Crystal record: Sn3CO8 (Cmmm)

This crystal was built from Si3CO8 (Cmmm; itself made from SiO2 by substitution) by replacing Si by Sn.

GPAW relaxed the cell in PBEsol, with GPAW's PBE PAW data sets, plane waves to 800 eV, Gaussian smearing of 0.02 eV. That geometry also served for r2SCAN (VASP). A copy was also relaxed with the machine-learned potential SevenNet-l3i5.

Computing times, on virtual CPUs of a shared server
Method | k-points | One run
PBEsol (GPAW) | 6×6×4 | 3 min on 2 CPUs
r2SCAN (VASP) | 6×6×4 | not given
SevenNet-l3i5 | n/a | under 1 s on 1 CPU
One run is the wall time to compute the 12-atom cell from scratch, at fixed geometry with those k-points, plus any analysis of its bands, orbitals and charges, which differs between methods.

A machine-learned potential finds that this structure, once disturbed, distorts and gains at least 455 meV per atom. The formation energy's elemental references include diamond-cubic C.

{"space_group": "Cmmm (No. 65)", "abc_angstrom": [6.482, 6.592, 5.964], "angles": [90, 90, 90], "sites": [["C", "2c", 0, 0.5, 0.5], ["O", "8o", 0.3268, 0, 0.296], ["O", "4i", 0, 0.1912, 0], ["O", "4j", 0, 0.2212, 0.5], ["Sn", "2b", 0, 0.5, 0], ["Sn", "4k", 0, 0, 0.2663]]}

Sn has 6 O at 2.02 to 2.13 Å; C has 6 O at 1.66 to 1.84 Å.

Property | PBEsol | SevenNet-l3i5 | r2SCAN
Band gap (eV) | 0.00 | n/a | 0.25
Formation energy (eV/atom) | −0.958 | −0.869 | n/a
Volume per atom (Å³) | 10.62 | 11.52 | n/a

It has no band gap in PBEsol.

At 0 K, SevenNet-l3i5 finds it unstable, with imaginary vibration at the zone centre (down to 505i cm⁻¹).